Relaxed structures: Li2SrHfGe2

One point defect at a time was put into Li2SrHfGe2: Ge-on-Li antisite; Sr vacancy. The perfect cell has 36 atoms. Its lattice was held, and the atoms relaxed.

A neutral Ge-on-Li antisite in Li2SrHfGe2 (P-62m), 36-atom cell, relaxed in PBE (GPAW):
36
Lattice="3.4646 0 6.0008 3.4646 0 -6.0008 0 17.7589 0" pbc="T T T"
Sr 1.97 17.755 -3.361
Ge 3.464 6.3 -2.021
Ge 3.461 11.397 -1.996
Ge 3.477 15.234 -1.983
Ge 3.433 2.465 -1.913
Li 0.811 2.364 -1.386
Li 0.833 6.553 -1.435
Li 0.833 15.345 -1.395
Ge 0.01 0.085 0.018
Li 5.323 2.364 0.009
Hf 2.916 4.43 -0.027
Li 5.27 6.553 0.004
Sr 3.024 8.869 -0.012
Li 5.329 11.234 -0.002
Hf 3.012 13.307 -0.005
Li 5.305 15.345 0.024
Sr 3.033 17.755 0.025
Ge 0.065 13.325 0.112
Ge 0.819 2.641 1.419
Li 0.804 6.497 1.392
Li 0.806 11.174 1.396
Li 0.813 15.453 1.409
Ge 3.556 2.465 2.017
Ge 3.447 6.3 1.989
Ge 3.47 11.397 1.999
Ge 3.474 15.234 2.019
Hf 5.448 4.43 2.512
Sr 5.407 8.869 2.613
Hf 5.419 13.307 2.606
Hf 1.913 13.314 3.314
Sr 1.957 0.01 3.39
Hf 1.979 4.434 3.427
Sr 1.945 8.864 3.368
Li 4.263 11.234 4.614
Ge 3.389 4.504 5.87
Ge 3.459 8.851 5.991

A neutral Sr vacancy in Li2SrHfGe2 (P-62m), 36-atom cell, spin-polarized, relaxed in PBE (GPAW) (doubtful: the result may have an error that comes from the set-up or the analysis):
{"group": "Amm2", "cell": {"a": 17.759, "b": 12.002, "c": 6.929}, "sites": [["Ge", "2a", 0, 0, 0.0369], ["Ge", "2b", 0.5, 0, 0.0002], ["Ge", "4c", 0.249, 0, 0.9885], ["Ge", "8f", 0.1444, 0.1674, 0.4998], ["Ge", "8f", 0.358, 0.1669, 0.4997], ["Hf", "4c", 0.2501, 0, 0.4451], ["Hf", "8f", 0.2493, 0.2193, 0.7824], ["Li", "4c", 0.1272, 0, 0.758], ["Li", "4c", 0.3692, 0, 0.7676], ["Li", "8f", 0.1321, 0.1142, 0.1191], ["Li", "8f", 0.3672, 0.1156, 0.1149], ["Sr", "2b", 0.5, 0, 0.4376], ["Sr", "4d", 0, 0.2208, 0.772], ["Sr", "4e", 0.5, 0.2196, 0.78]]}
